Relaxed structures: W2ReO9

One point defect at a time was put into W2ReO9: O vacancy (site 2 of 4); Re-on-W antisite. The perfect cell has 24 atoms. Its lattice was held, and the atoms relaxed.

W2ReO9 (Cmmm), relaxed in r2SCAN (VASP):
{"group": "Cmmm", "cell": {"a": 7.407, "b": 12.755, "c": 3.792}, "sites": [["O", "2c", 0, 0.5, 0.5], ["O", "4f", 0.25, 0.25, 0.5], ["O", "4i", 0, 0.2139, 0], ["O", "8p", 0.1764, 0.3939, 0], ["Re", "2b", 0, 0.5, 0], ["W", "4e", 0.25, 0.25, 0]]}

A neutral O vacancy (site 2 of 4) in W2ReO9 (Cmmm), 24-atom cell, relaxed in r2SCAN (VASP):
23
Lattice="7.4073 0 0 0 0 7.5845 3.7036 -6.3777 3.7923" pbc="T T T"
O 5.602 -3.154 1.933
O 9.213 -3.154 1.933
Re 7.407 -6.314 3.792
O 6.155 -4.914 3.792
O 8.659 -4.914 3.792
O 3.704 -4.006 3.792
W 2.027 -3.226 3.792
W 5.38 -3.226 3.792
O 2.395 -1.392 3.792
O 5.013 -1.392 3.792
O 7.407 -6.342 5.674
O 5.602 -3.154 5.652
O 9.213 -3.154 5.652
Re 7.407 -6.303 7.585
O 6.072 -5.044 7.585
O 8.742 -5.044 7.585
O 3.704 -3.703 7.585
W 1.867 -3.123 7.585
W 5.541 -3.123 7.585
O 7.407 -2.785 7.585
O 2.368 -1.371 7.585
O 5.04 -1.371 7.585
O 7.407 -6.342 9.495

A neutral Re-on-W antisite in W2ReO9 (Cmmm), 24-atom cell, relaxed in r2SCAN (VASP):
24
Lattice="7.4073 0 0 0 0 7.5845 3.7036 -6.3777 3.7923" pbc="T T T"
O 5.555 -3.189 1.896
O 3.704 0 1.896
Re 7.403 -6.37 3.792
O 6.089 -5.036 3.792
O 8.71 -5.032 3.792
O 3.705 -3.637 3.792
W 1.852 -3.189 3.792
W 5.555 -3.189 3.792
O 7.405 -2.741 3.792
O 2.401 -1.346 3.792
O 5.022 -1.341 3.792
Re 3.708 -0.008 3.792
O 1.852 -3.189 5.691
O 5.555 -3.189 5.689
O 3.704 0 5.688
O 6.113 -5.013 7.585
O 8.721 -4.993 7.585
O 3.684 -3.639 7.585
Re 1.852 -3.189 7.585
W 5.555 -3.189 7.585
O 7.427 -2.739 7.585
O 2.39 -1.385 7.585
O 4.998 -1.365 7.585
O 1.852 -3.189 9.478

A neutral Re-on-W antisite in W2ReO9 (Cmmm), 24-atom cell, relaxed in PBEsol (VASP):
24
Lattice="7.4127 0 0 0 0 7.5851 3.7064 -6.3813 3.7925" pbc="T T T"
O 5.56 -3.191 1.896
O 3.706 0 1.896
Re 7.408 -6.374 3.793
O 6.096 -5.035 3.793
O 8.713 -5.03 3.793
O 3.708 -3.633 3.793
W 1.853 -3.191 3.793
W 5.56 -3.191 3.793
O 7.412 -2.749 3.793
O 2.406 -1.351 3.793
O 5.023 -1.346 3.793
Re 3.711 -0.007 3.793
O 1.853 -3.191 5.693
O 5.56 -3.191 5.689
O 3.706 0 5.689
O 6.122 -5.013 7.585
O 8.723 -4.996 7.585
O 3.688 -3.635 7.585
Re 1.853 -3.191 7.585
W 5.56 -3.191 7.585
O 7.431 -2.746 7.585
O 2.396 -1.386 7.585
O 4.997 -1.368 7.585
O 1.853 -3.191 9.477
